Relaxed structures: CdBH5

Biaxial strain was applied to CdBH5 in the (001) plane. Positive strain is tensile. Indices refer to the conventional cell of the ordered crystal (C2/c). The atoms and the rest of the lattice relaxed, so that the only stress is the imposed one.

CdBH5 (C2/c), relaxed in PBEsol (GPAW):
{"group": "C2/c", "cell": {"a": 6.633, "b": 7.032, "c": 6.512, "beta": 117.89}, "sites": [["B", "4e", 0, 0.3725, 0.75], ["Cd", "4a", 0, 0, 0], ["H", "4e", 0, 0.1169, 0.25], ["H", "8f", 0.0794, 0.2765, 0.6454], ["H", "8f", 0.1481, 0.4785, 0.8936]]}

CdBH5 (C2/c), relaxed in SOGGA (VASP):
{"group": "C2/c", "cell": {"a": 6.58, "b": 7.062, "c": 6.487, "beta": 118.13}, "sites": [["B", "4e", 0, 0.3681, 0.25], ["Cd", "4a", 0, 0, 0], ["H", "4e", 0, 0.1207, 0.75], ["H", "8f", 0.0912, 0.2724, 0.1556], ["H", "8f", 0.1442, 0.473, 0.4021]]}

CdBH5 (C2/c), -0.5% biaxial strain in the (001) plane, relaxed in HSE06 (VASP):
{"group": "C2/c", "cell": {"a": 6.72, "b": 7.357, "c": 6.662, "beta": 117.83}, "sites": [["B", "4e", 0, 0.3617, 0.25], ["Cd", "4a", 0, 0, 0], ["H", "4e", 0, 0.1051, 0.75], ["H", "8f", 0.0782, 0.2697, 0.1498], ["H", "8f", 0.1457, 0.461, 0.3894]]}

CdBH5 (C2/c), -0.5% biaxial strain in the (001) plane, relaxed in PBEsol (GPAW):
{"group": "C2/c", "cell": {"a": 6.598, "b": 6.999, "c": 6.512, "beta": 117.64}, "sites": [["B", "4e", 0, 0.3732, 0.75], ["Cd", "4a", 0, 0, 0], ["H", "4e", 0, 0.1176, 0.25], ["H", "8f", 0.0819, 0.2768, 0.6471], ["H", "8f", 0.1472, 0.4798, 0.8943]]}

CdBH5 (C2/c), -0.5% biaxial strain in the (001) plane, relaxed in r2SCAN (VASP):
{"group": "C2/c", "cell": {"a": 6.701, "b": 7.128, "c": 6.624, "beta": 117.91}, "sites": [["B", "4e", 0, 0.3701, 0.25], ["Cd", "4a", 0, 0, 0], ["H", "4e", 0, 0.1106, 0.75], ["H", "8f", 0.0784, 0.2749, 0.1495], ["H", "8f", 0.1461, 0.4728, 0.3902]]}

CdBH5 (C2/c), -0.5% biaxial strain in the (001) plane, relaxed in SOGGA (VASP):
{"group": "C2/c", "cell": {"a": 6.55, "b": 7.026, "c": 6.488, "beta": 117.89}, "sites": [["B", "4e", 0, 0.369, 0.25], ["Cd", "4a", 0, 0, 0], ["H", "4e", 0, 0.1214, 0.75], ["H", "8f", 0.0933, 0.2729, 0.1569], ["H", "8f", 0.1433, 0.4745, 0.4025]]}

CdBH5 (C2/c), -1% biaxial strain in the (001) plane, relaxed in HSE06 (VASP):
{"group": "C2/c", "cell": {"a": 6.686, "b": 7.32, "c": 6.66, "beta": 117.57}, "sites": [["B", "4e", 0, 0.3625, 0.25], ["Cd", "4a", 0, 0, 0], ["H", "4e", 0, 0.1058, 0.75], ["H", "8f", 0.0807, 0.2701, 0.1515], ["H", "8f", 0.1448, 0.4624, 0.3901]]}

CdBH5 (C2/c), -1% biaxial strain in the (001) plane, relaxed in PBEsol (GPAW):
{"group": "C2/c", "cell": {"a": 6.565, "b": 6.963, "c": 6.513, "beta": 117.39}, "sites": [["B", "4e", 0, 0.374, 0.75], ["Cd", "4a", 0, 0, 0], ["H", "4e", 0, 0.1183, 0.25], ["H", "8f", 0.0843, 0.2772, 0.6489], ["H", "8f", 0.1462, 0.4811, 0.8949]]}

CdBH5 (C2/c), -1% biaxial strain in the (001) plane, relaxed in r2SCAN (VASP):
{"group": "C2/c", "cell": {"a": 6.668, "b": 7.092, "c": 6.624, "beta": 117.69}, "sites": [["B", "4e", 0, 0.3707, 0.25], ["Cd", "4a", 0, 0, 0], ["H", "4e", 0, 0.1113, 0.75], ["H", "8f", 0.0812, 0.2751, 0.1516], ["H", "8f", 0.1451, 0.4739, 0.3912]]}

CdBH5 (C2/c), -1% biaxial strain in the (001) plane, relaxed in SOGGA (VASP):
{"group": "C2/c", "cell": {"a": 6.517, "b": 6.99, "c": 6.489, "beta": 117.66}, "sites": [["B", "4e", 0, 0.3697, 0.25], ["Cd", "4a", 0, 0, 0], ["H", "4e", 0, 0.1221, 0.75], ["H", "8f", 0.0953, 0.2733, 0.1581], ["H", "8f", 0.1424, 0.4759, 0.4028]]}

CdBH5 (C2/c), -1.5% biaxial strain in the (001) plane, relaxed in HSE06 (VASP):
{"group": "C2/c", "cell": {"a": 6.652, "b": 7.283, "c": 6.66, "beta": 117.31}, "sites": [["B", "4e", 0, 0.3632, 0.75], ["Cd", "4a", 0, 0, 0], ["H", "4e", 0, 0.1064, 0.25], ["H", "8f", 0.0831, 0.2705, 0.6531], ["H", "8f", 0.1439, 0.4637, 0.8907]]}

CdBH5 (C2/c), -1.5% biaxial strain in the (001) plane, relaxed in PBEsol (GPAW):
{"group": "C2/c", "cell": {"a": 6.532, "b": 6.928, "c": 6.514, "beta": 117.15}, "sites": [["B", "4e", 0, 0.3748, 0.75], ["Cd", "4a", 0, 0, 0], ["H", "4e", 0, 0.1189, 0.25], ["H", "8f", 0.0867, 0.2775, 0.6505], ["H", "8f", 0.1453, 0.4824, 0.8954]]}

CdBH5 (C2/c), -1.5% biaxial strain in the (001) plane, relaxed in r2SCAN (VASP):
{"group": "C2/c", "cell": {"a": 6.634, "b": 7.056, "c": 6.625, "beta": 117.42}, "sites": [["B", "4e", 0, 0.3715, 0.75], ["Cd", "4a", 0, 0, 0], ["H", "4e", 0, 0.1119, 0.25], ["H", "8f", 0.0835, 0.2755, 0.6532], ["H", "8f", 0.1441, 0.4752, 0.8917]]}

CdBH5 (C2/c), -1.5% biaxial strain in the (001) plane, relaxed in SOGGA (VASP):
{"group": "C2/c", "cell": {"a": 6.484, "b": 6.955, "c": 6.491, "beta": 117.45}, "sites": [["B", "4e", 0, 0.3705, 0.75], ["Cd", "4a", 0, 0, 0], ["H", "4e", 0, 0.1228, 0.25], ["H", "8f", 0.0979, 0.2736, 0.6603], ["H", "8f", 0.1413, 0.4771, 0.9034]]}

CdBH5 (C2/c), -1.5% biaxial strain in the (001) plane, other dimensions held, relaxed in HSE06 (VASP):
{"group": "C2/c", "cell": {"a": 6.652, "b": 7.283, "c": 6.64, "beta": 117.72}, "sites": [["B", "4e", 0, 0.363, 0.25], ["Cd", "4a", 0, 0, 0], ["H", "4e", 0, 0.1077, 0.75], ["H", "8f", 0.0842, 0.2702, 0.1544], ["H", "8f", 0.1438, 0.4633, 0.3928]]}

CdBH5 (C2/c), -1.5% biaxial strain in the (001) plane, other dimensions held, relaxed in PBEsol (GPAW):
{"group": "C2/c", "cell": {"a": 6.532, "b": 6.928, "c": 6.49, "beta": 117.53}, "sites": [["B", "4e", 0, 0.3743, 0.25], ["Cd", "4a", 0, 0, 0], ["H", "4e", 0, 0.1205, 0.75], ["H", "8f", 0.0881, 0.2771, 0.1518], ["H", "8f", 0.1451, 0.4818, 0.3978]]}

CdBH5 (C2/c), -1.5% biaxial strain in the (001) plane, other dimensions held, relaxed in r2SCAN (VASP):
{"group": "C2/c", "cell": {"a": 6.634, "b": 7.056, "c": 6.601, "beta": 117.84}, "sites": [["B", "4e", 0, 0.3709, 0.25], ["Cd", "4a", 0, 0, 0], ["H", "4e", 0, 0.1134, 0.75], ["H", "8f", 0.0851, 0.2749, 0.1548], ["H", "8f", 0.1439, 0.4745, 0.3943]]}

CdBH5 (C2/c), -1.5% biaxial strain in the (001) plane, other dimensions held, relaxed in SOGGA (VASP):
{"group": "C2/c", "cell": {"a": 6.484, "b": 6.955, "c": 6.467, "beta": 117.77}, "sites": [["B", "4e", 0, 0.3701, 0.75], ["Cd", "4a", 0, 0, 0], ["H", "4e", 0, 0.1242, 0.25], ["H", "8f", 0.0992, 0.2732, 0.6617], ["H", "8f", 0.141, 0.4765, 0.9055]]}
